Relaxed structures: WMo

Films of WMo with (010) faces were cut to different thicknesses. Each has the bulk's composition, and bare surfaces. Indices refer to the conventional cell of the ordered crystal (Cmmm). On the cubic axes of the simpler crystal in which Mo and W aren't told apart, (010) is of the type {110}. The in-plane lattice was held at the bulk's, and all atoms relaxed.

The (010) surface of WMo (Cmmm), 13.5 Å film, relaxed in PBE (Quantum ESPRESSO):
12
Lattice="4.4864 0 0 0 3.1669 0 0 0 24.2308" pbc="T T F"
W 2.243 0 6.582
Mo 0 1.583 6.592
Mo 0 0 8.727
W 2.243 1.583 8.744
W 2.243 0 10.988
Mo 0 1.583 10.995
Mo 0 0 13.236
W 2.243 1.583 13.243
W 2.243 0 15.486
Mo 0 1.583 15.504
Mo 0 0 17.639
W 2.243 1.583 17.649

The (010) surface of WMo (Cmmm), 18.0 Å film, relaxed in PBE (Quantum ESPRESSO):
16
Lattice="4.4864 0 0 0 3.1669 0 0 0 28.7231" pbc="T T F"
W 2.243 0 6.576
Mo 0 1.583 6.582
Mo 0 0 8.727
W 2.243 1.583 8.739
W 2.243 0 10.99
Mo 0 1.583 10.993
Mo 0 0 13.231
W 2.243 1.583 13.239
W 2.243 0 15.484
Mo 0 1.583 15.492
Mo 0 0 17.73
W 2.243 1.583 17.733
W 2.243 0 19.984
Mo 0 1.583 19.996
Mo 0 0 22.141
W 2.243 1.583 22.147
